Monoclinic Sc6BiSb3Te2 from first principles

Sc6BiSb3Te2 was built from Sc3Sb2Te (Immm) by rearranging the Sb and Te atoms into a pattern of space group C2/c, then replacing 25% of the Sb by Bi in an ordered pattern.

Method
We optimised the atoms and lattice with plane-wave r2SCAN in VASP, keeping the symmetry. For comparison we relaxed it with PBEsol (VASP) and the machine-learned potential MACE-MPA-0.

Computing times, on virtual CPUs of a shared Intel Xeon server
Method | k-points | One run
r2SCAN (VASP) | 5×4×5 | 4.1 min on 6 CPUs
PBEsol (VASP) | 5×4×5 | 4.8 min on 2 CPUs
MACE-MPA-0 | n/a | under 1 s on 1 CPU
One run is the wall time to compute the 12-atom cell from scratch, at fixed geometry with those k-points, plus any analysis of its bands, orbitals and charges, which differs between methods.

The density of states is a broadened average over interpolated bands, and can be 20% or more from the value at the Fermi level itself.

Structure
data_Sc6BiSb3Te2
_symmetry_space_group_name_H-M 'C2'
_symmetry_Int_Tables_number 5
_cell_length_a 7.244
_cell_length_b 12.546
_cell_length_c 7.237
_cell_angle_alpha 90
_cell_angle_beta 109.5
_cell_angle_gamma 90
loop_
_atom_site_label
_atom_site_fract_x
_atom_site_fract_y
_atom_site_fract_z
Sc1 0.2421 0.251 0.2515
Sc2 0.2347 0.0823 0.7449
Sc3 0.2455 0.9167 0.2512
Bi1 0 0.4198 0
Sb1 0 0.9136 0.5
Sb2 0 0.0832 0
Te1 0 0.5838 0.5
Te2 0 0.7474 0
Sb3 0 0.2524 0.5

Properties
Property | r2SCAN | PBEsol | MACE-MPA-0
Formation energy (eV/atom) | −1.170 | −1.030 | −0.988
Volume per atom (Å³) | 25.83 | 24.78 | 25.94
Bulk modulus (GPa) | n/a | n/a | 62
Density of states within 0.4 eV of E_F (states/eV per atom) | 0.45 | 0.44 | n/a

It has no band gap in r2SCAN, and the states at the Fermi level are mainly Sc d.

Stability
At 0 K, MACE-MPA-0 finds no imaginary vibration at the zone centre.